Relaxed structures: ZrTi3C2S2

Films of ZrTi3C2S2 with (11-20) faces were cut to different thicknesses. Each has the bulk's composition, and bare surfaces. The in-plane lattice was held at the bulk's, and all atoms relaxed.

The (11-20) surface of ZrTi3C2S2 (P3m1), 4.8 Å film, relaxed in PBEsol:
24
Lattice="11.3865 0 0 0 5.588 0 0 0 16.2262" pbc="T T F"
S 1.854 1.133 6.188
S 7.342 2.526 6.189
Zr 11.349 2.943 6.545
C 4.595 4.621 6.64
C 10.118 4.731 6.592
Ti 5.687 0.757 6.705
Ti 9.031 0.841 6.715
Ti 3.492 2.908 6.714
Ti 3.424 0.013 8.113
Zr 0.128 0.132 8.113
C 4.589 1.83 8.113
C 10.142 1.941 8.113
Ti 5.771 3.636 8.113
Ti 9.023 3.742 8.113
S 1.778 3.771 8.113
S 7.367 5.481 8.113
Ti 5.687 0.757 9.521
Ti 9.031 0.841 9.511
Ti 3.492 2.908 9.513
C 4.595 4.621 9.587
C 10.118 4.731 9.634
Zr 11.349 2.943 9.681
S 1.854 1.133 10.038
S 7.342 2.526 10.037

The (11-20) surface of ZrTi3C2S2 (P3m1), 4.8 Å film, relaxed in r2SCAN:
24
Lattice="11.4705 0 0 0 5.6532 0 0 0 16.2262" pbc="T T F"
S 1.86 1.184 6.133
S 7.386 2.486 6.09
Zr 11.43 3.005 6.534
C 4.627 4.667 6.636
C 10.201 4.802 6.585
Ti 5.729 0.739 6.703
Ti 9.096 0.843 6.717
Ti 3.518 2.952 6.717
Ti 3.461 0.005 8.113
Zr 0.129 0.157 8.113
C 4.629 1.843 8.113
C 10.216 1.983 8.113
Ti 5.8 3.676 8.113
S 1.784 3.847 8.113
Ti 9.12 3.81 8.113
S 7.421 5.51 8.113
Ti 5.729 0.739 9.523
Ti 9.096 0.843 9.509
Ti 3.518 2.952 9.509
C 4.627 4.667 9.59
C 10.201 4.802 9.641
Zr 11.43 3.005 9.692
S 1.86 1.184 10.093
S 7.386 2.486 10.136

The (11-20) surface of ZrTi3C2S2 (P3m1), 6.5 Å film, relaxed in PBEsol:
32
Lattice="11.3865 0 0 0 5.588 0 0 0 17.8393" pbc="T T F"
S 1.859 1.136 6.19
S 7.332 2.505 6.176
Zr 11.351 2.929 6.543
C 10.086 4.71 6.583
Ti 3.487 2.908 6.749
C 4.594 4.635 6.667
Ti 5.715 0.765 6.773
Ti 8.992 0.834 6.754
Ti 3.452 0.014 8.116
Zr 0.073 0.082 8.058
C 4.59 1.841 8.122
C 10.152 1.925 8.088
Ti 5.731 3.675 8.112
Ti 9.047 3.744 8.108
S 1.802 3.766 8.085
S 7.379 5.511 8.18
Ti 5.731 0.881 9.728
Ti 9.047 0.95 9.731
S 7.379 2.717 9.659
Ti 3.452 2.808 9.723
C 4.59 4.635 9.717
S 1.802 0.972 9.754
Zr 0.073 2.876 9.782
C 10.152 4.719 9.751
Ti 3.487 0.114 11.091
Ti 5.715 3.559 11.066
Ti 8.992 3.628 11.085
C 4.594 1.841 11.172
Zr 11.351 0.135 11.296
C 10.086 1.916 11.256
S 1.859 3.93 11.65
S 7.332 5.299 11.663

The (11-20) surface of ZrTi3C2S2 (P3m1), 8.1 Å film, relaxed in PBEsol:
40
Lattice="11.3865 0 0 0 5.588 0 0 0 19.4524" pbc="T T F"
S 1.864 1.121 6.185
S 7.328 2.54 6.21
Zr 11.344 2.92 6.528
C 10.069 4.7 6.588
Ti 8.978 0.835 6.744
Ti 3.5 2.898 6.746
C 4.605 4.634 6.697
Ti 5.713 0.781 6.779
Zr 0.076 0.075 8.02
Ti 3.455 0.01 8.115
C 4.586 1.847 8.139
C 10.13 1.911 8.067
Ti 5.736 3.676 8.134
Ti 9.027 3.727 8.09
S 1.802 3.753 8.065
S 7.374 5.522 8.166
Ti 5.689 0.9 9.726
Ti 9.086 0.931 9.726
S 1.833 0.963 9.726
Zr 0.014 2.843 9.726
Ti 3.49 2.811 9.726
S 7.389 2.751 9.726
C 4.587 4.643 9.726
C 10.153 4.703 9.726
Ti 3.455 0.01 11.338
C 4.586 1.847 11.314
Ti 5.736 3.676 11.319
S 7.374 5.522 11.287
Zr 0.076 0.075 11.433
C 10.13 1.911 11.386
Ti 9.027 3.727 11.363
S 1.802 3.753 11.387
Ti 5.713 0.781 12.673
Ti 8.978 0.835 12.708
Ti 3.5 2.898 12.707
C 4.605 4.634 12.755
Zr 11.344 2.92 12.924
C 10.069 4.7 12.865
S 7.328 2.54 13.242
S 1.864 1.121 13.268

The (11-20) surface of ZrTi3C2S2 (P3m1), 8.1 Å film, relaxed in r2SCAN:
40
Lattice="11.4705 0 0 0 5.6532 0 0 0 19.4524" pbc="T T F"
S 1.869 1.168 6.108
S 7.373 2.49 6.075
Zr 11.413 2.972 6.495
C 10.142 4.762 6.566
Ti 9.047 0.834 6.716
Ti 3.53 2.943 6.728
C 4.637 4.681 6.678
Ti 5.747 0.769 6.752
Zr 0.078 0.092 7.988
C 10.203 1.943 8.044
S 1.809 3.811 8.039
Ti 3.49 0.011 8.101
C 4.624 1.866 8.117
Ti 5.767 3.717 8.123
Ti 9.115 3.783 8.086
S 7.428 5.575 8.141
Ti 5.724 0.911 9.726
Ti 9.17 0.947 9.726
S 1.844 0.985 9.726
Ti 3.525 2.839 9.726
S 7.448 2.779 9.726
Zr 0.011 2.883 9.726
C 4.62 4.695 9.726
C 10.243 4.769 9.726
C 4.624 1.866 11.335
Ti 5.767 3.717 11.33
S 7.428 5.575 11.311
Ti 3.49 0.011 11.351
C 10.203 1.943 11.409
S 1.809 3.811 11.414
Ti 9.115 3.783 11.367
Zr 0.078 0.092 11.465
Ti 5.747 0.769 12.701
Ti 9.047 0.834 12.736
Ti 3.53 2.943 12.725
C 4.637 4.681 12.774
C 10.142 4.762 12.886
Zr 11.413 2.972 12.958
S 1.869 1.168 13.344
S 7.373 2.49 13.378
